Relaxed structures: GaSI

One point defect at a time was put into GaSI: S vacancy; I vacancy. The perfect cell has 36 atoms. Its lattice was held, and the atoms relaxed.

GaSI (Pmn21), relaxed in r2SCAN+D4 (our DFT code):
{"group": "Pmn2_1", "cell": {"a": 3.822, "b": 9.042, "c": 5.153}, "sites": [["Ga", "2a", 0, 0.8881, 0.0045], ["I", "2a", 0, 0.6465, 0.7764], ["S", "2a", 0, 0.104, 0.7685]]}

GaSI (Pmn21), relaxed in LDA (CP2K):
{"group": "Pmn2_1", "cell": {"a": 3.76, "b": 8.54, "c": 5.136}, "sites": [["Ga", "2a", 0, 0.8885, 0.0105], ["I", "2a", 0, 0.6391, 0.7602], ["S", "2a", 0, 0.1175, 0.7787]]}

A neutral S vacancy in GaSI (Pmn21), 36-atom cell, relaxed in r2SCAN+D3(BJ) (our DFT code):
35
Lattice="0 8.9939 5.1497 0 -8.9939 5.1497 11.4558 0 0" pbc="T T T"
S 1.765 0.82 1.226
S 9.69 0.82 1.226
S 5.728 0.95 1.479
Ga 1.889 -1.05 2.532
Ga 9.567 -1.05 2.532
Ga 5.728 -1.058 2.593
I 0 -6.028 3.893
S 0 -1.013 3.947
S 3.791 -1.008 3.931
S 7.665 -1.008 3.931
I 0 3.127 3.908
I 3.8 3.122 3.902
I 7.655 3.122 3.902
I 3.799 -5.693 4.16
I 7.656 -5.693 4.16
Ga 0 0.969 5.125
Ga 3.809 0.955 5.125
Ga 7.647 0.955 5.125
Ga 3.807 -7.911 5.285
Ga 7.648 -7.911 5.285
S 1.907 1.012 6.501
S 5.728 0.98 6.48
S 9.549 1.012 6.501
I 1.894 5.782 6.455
I 5.728 5.78 6.517
I 9.562 5.782 6.455
I 5.728 -3.125 6.614
I 1.84 -3.025 6.921
I 9.616 -3.025 6.921
Ga 5.728 -0.921 7.764
Ga 1.841 -0.77 7.968
Ga 9.615 -0.77 7.968
S 3.848 -0.817 9.153
S 7.608 -0.817 9.153
Ga 0 0.546 9.803

A neutral S vacancy in GaSI (Pmn21), 36-atom cell, relaxed in rVV10 (our DFT code):
35
Lattice="0 8.7485 5.2493 0 -8.7485 5.2493 11.5967 0 0" pbc="T T T"
S 1.8 0.868 1.288
S 9.796 0.868 1.288
S 5.798 1.003 1.554
Ga 1.915 -1.017 2.613
Ga 9.682 -1.017 2.613
Ga 5.798 -1.042 2.689
I 0 3.148 3.925
I 3.849 3.159 3.915
I 7.748 3.159 3.915
I 0 -5.745 4.026
I 3.848 -5.51 4.14
I 7.749 -5.51 4.14
S 0 -1.051 4.056
S 3.84 -1.051 4.054
S 7.757 -1.051 4.054
Ga 3.836 0.971 5.246
Ga 7.761 0.971 5.246
Ga 0 0.977 5.264
Ga 3.859 -7.737 5.412
Ga 7.737 -7.737 5.412
S 1.94 1.074 6.645
S 5.798 1.053 6.62
S 9.657 1.074 6.645
I 1.915 5.522 6.566
I 5.798 5.507 6.647
I 9.682 5.522 6.566
I 5.798 -3.112 6.652
I 1.886 -2.995 6.916
I 9.711 -2.995 6.916
Ga 5.798 -0.893 7.918
Ga 1.836 -0.761 8.234
Ga 9.761 -0.761 8.234
S 3.945 -0.913 9.356
S 7.652 -0.913 9.356
Ga 0 0.439 9.889

A neutral S vacancy in GaSI (Pmn21), 36-atom cell, relaxed in r2SCAN+D4 (our DFT code):
35
Lattice="0 9.042 5.1534 0 -9.042 5.1534 11.4653 0 0" pbc="T T T"
S 1.767 0.817 1.222
S 9.698 0.817 1.222
S 5.733 0.949 1.477
Ga 1.891 -1.05 2.532
Ga 9.575 -1.05 2.532
Ga 5.733 -1.058 2.592
I 0 -6.076 3.892
S 0 -1.009 3.946
S 3.794 -1.004 3.93
S 7.672 -1.004 3.93
I 0 3.136 3.917
I 3.804 3.13 3.911
I 7.661 3.13 3.911
I 3.802 -5.733 4.172
I 7.663 -5.733 4.172
Ga 0 0.972 5.126
Ga 3.813 0.958 5.126
Ga 7.653 0.958 5.126
Ga 3.81 -7.957 5.287
Ga 7.655 -7.957 5.287
S 1.909 1.008 6.501
S 5.733 0.978 6.481
S 9.557 1.008 6.501
I 1.897 5.823 6.469
I 5.733 5.823 6.528
I 9.569 5.823 6.469
I 5.733 -3.131 6.621
I 1.841 -3.034 6.937
I 9.624 -3.034 6.937
Ga 5.733 -0.923 7.766
Ga 1.845 -0.772 7.969
Ga 9.62 -0.772 7.969
S 3.852 -0.813 9.156
S 7.613 -0.813 9.156
Ga 0 0.545 9.806

A neutral S vacancy in GaSI (Pmn21), 36-atom cell, relaxed in LDA (CP2K):
35
Lattice="0 8.5403 5.1365 0 -8.5403 5.1365 11.2798 0 0" pbc="T T T"
S 1.724 0.864 1.251
S 9.556 0.864 1.251
S 5.64 1.006 1.53
Ga 1.856 -0.966 2.565
Ga 5.64 -0.991 2.637
Ga 9.424 -0.966 2.565
I 0 3.062 3.84
I 3.741 3.061 3.81
I 7.539 3.061 3.81
I 0 -5.656 3.89
I 3.742 -5.415 4.015
I 7.538 -5.415 4.015
S 3.731 -1.05 3.969
S 7.548 -1.05 3.969
S 0 -1.044 3.984
Ga 3.727 0.92 5.141
Ga 7.553 0.92 5.141
Ga 0 0.934 5.175
Ga 3.75 -7.585 5.303
Ga 7.53 -7.585 5.303
I 1.862 5.406 6.415
I 9.418 5.406 6.415
I 5.64 -3.016 6.48
S 5.64 1.048 6.475
S 1.892 1.07 6.516
S 9.388 1.07 6.516
I 5.64 5.389 6.495
I 1.836 -2.874 6.774
I 9.444 -2.874 6.774
Ga 5.64 -0.847 7.755
Ga 1.773 -0.694 8.098
Ga 9.507 -0.694 8.098
S 3.838 -0.92 9.161
S 7.441 -0.92 9.161
Ga 0 0.378 9.671

A neutral I vacancy in GaSI (Pmn21), 36-atom cell, relaxed in r2SCAN+D3(BJ) (our DFT code):
35
Lattice="0 8.9939 5.1497 0 -8.9939 5.1497 11.4558 0 0" pbc="T T T"
S 1.891 0.879 1.375
S 5.728 0.902 1.401
S 9.565 0.879 1.375
Ga 5.728 -1.042 2.637
Ga 1.822 -1.054 2.671
Ga 9.633 -1.054 2.671
I 0 -5.821 4.016
S 3.807 -0.979 3.954
S 7.649 -0.979 3.954
S 0 -0.806 4.001
I 3.665 3.126 3.978
I 7.791 3.126 3.978
I 3.827 -5.807 4.071
I 7.629 -5.807 4.071
Ga 0 1.82 4.764
Ga 0 -8.06 5.154
Ga 3.812 -8.049 5.198
Ga 7.644 -8.049 5.198
Ga 3.781 0.955 5.232
Ga 7.675 0.955 5.232
S 5.728 0.936 6.524
S 1.945 0.955 6.536
S 9.51 0.955 6.536
I 1.903 -3.214 6.582
I 5.728 -3.195 6.579
I 9.553 -3.214 6.582
I 1.915 5.744 6.594
I 5.728 5.744 6.597
I 9.541 5.744 6.594
Ga 1.913 -0.952 7.689
Ga 9.542 -0.952 7.689
Ga 5.728 -0.986 7.773
S 0 -0.981 9.064
S 3.821 -0.988 9.118
S 7.635 -0.988 9.118

A neutral I vacancy in GaSI (Pmn21), 36-atom cell, relaxed in rVV10 (our DFT code):
35
Lattice="0 8.7485 5.2493 0 -8.7485 5.2493 11.5967 0 0" pbc="T T T"
S 1.912 0.937 1.438
S 9.685 0.937 1.438
S 5.798 0.96 1.468
Ga 1.84 -1.05 2.737
Ga 5.798 -1.041 2.699
Ga 9.757 -1.05 2.737
I 0 -5.579 4.026
I 3.704 3.112 4.009
I 7.893 3.112 4.009
I 3.878 -5.555 4.091
I 7.719 -5.555 4.091
S 3.853 -1.045 4.062
S 7.743 -1.045 4.062
S 0 -0.811 4.109
Ga 0 1.889 4.866
Ga 0 -7.817 5.272
Ga 3.859 -7.801 5.319
Ga 7.738 -7.801 5.319
Ga 3.828 0.933 5.351
Ga 7.769 0.933 5.351
I 1.919 -3.216 6.662
I 5.798 -3.194 6.664
I 9.678 -3.216 6.662
S 1.973 1.003 6.69
S 5.798 0.982 6.684
S 9.624 1.003 6.69
I 1.941 5.501 6.658
I 5.798 5.5 6.655
I 9.656 5.501 6.658
Ga 1.931 -0.941 7.855
Ga 9.666 -0.941 7.855
Ga 5.798 -0.981 7.952
S 0 -1.03 9.274
S 3.863 -1.031 9.331
S 7.734 -1.031 9.331

A neutral I vacancy in GaSI (Pmn21), 36-atom cell, relaxed in r2SCAN+D4 (our DFT code):
35
Lattice="0 9.042 5.1534 0 -9.042 5.1534 11.4653 0 0" pbc="T T T"
S 1.893 0.877 1.372
S 5.733 0.9 1.398
S 9.572 0.877 1.372
Ga 5.733 -1.042 2.638
Ga 1.824 -1.054 2.671
Ga 9.641 -1.054 2.671
I 0 -5.864 4.024
S 3.81 -0.974 3.954
S 7.655 -0.974 3.954
S 0 -0.807 4
I 3.665 3.135 3.987
I 7.8 3.135 3.987
I 3.829 -5.85 4.079
I 7.636 -5.85 4.079
Ga 0 1.797 4.779
Ga 0 -8.106 5.155
Ga 3.815 -8.096 5.2
Ga 7.65 -8.096 5.2
Ga 3.783 0.959 5.233
Ga 7.683 0.959 5.233
S 1.943 0.95 6.534
S 5.733 0.935 6.524
S 9.522 0.95 6.534
I 1.906 -3.22 6.592
I 5.733 -3.199 6.587
I 9.559 -3.22 6.592
I 1.917 5.787 6.605
I 5.733 5.787 6.61
I 9.549 5.787 6.605
Ga 1.915 -0.955 7.693
Ga 9.55 -0.955 7.693
Ga 5.733 -0.986 7.775
S 0 -0.978 9.067
S 3.825 -0.985 9.121
S 7.641 -0.985 9.121

A neutral I vacancy in GaSI (Pmn21), 36-atom cell, relaxed in LDA (CP2K):
35
Lattice="0 8.5403 5.1365 0 -8.5403 5.1365 11.2798 0 0" pbc="T T T"
S 1.859 0.934 1.417
S 9.42 0.934 1.417
S 5.64 0.965 1.441
Ga 5.64 -0.985 2.648
Ga 1.797 -0.998 2.691
Ga 9.483 -0.998 2.691
I 0 -5.474 3.922
I 3.593 3.02 3.905
I 7.686 3.02 3.905
I 3.77 -5.438 3.986
I 7.51 -5.438 3.986
S 3.751 -1.037 3.988
S 7.529 -1.037 3.988
S 0 -0.805 4.048
Ga 0 1.758 4.781
Ga 0 -7.663 5.165
Ga 3.752 -7.635 5.209
Ga 7.527 -7.635 5.209
Ga 3.721 0.896 5.243
Ga 7.559 0.896 5.243
I 1.873 -3.117 6.482
I 5.64 -3.09 6.491
I 9.407 -3.117 6.482
S 1.895 0.996 6.544
S 5.64 0.989 6.549
S 9.384 0.996 6.544
I 1.887 5.391 6.515
I 5.64 5.397 6.498
I 9.392 5.391 6.515
Ga 1.876 -0.907 7.697
Ga 9.404 -0.907 7.697
Ga 5.64 -0.932 7.783
S 0 -1.044 9.086
S 3.755 -1.028 9.134
S 7.525 -1.028 9.134
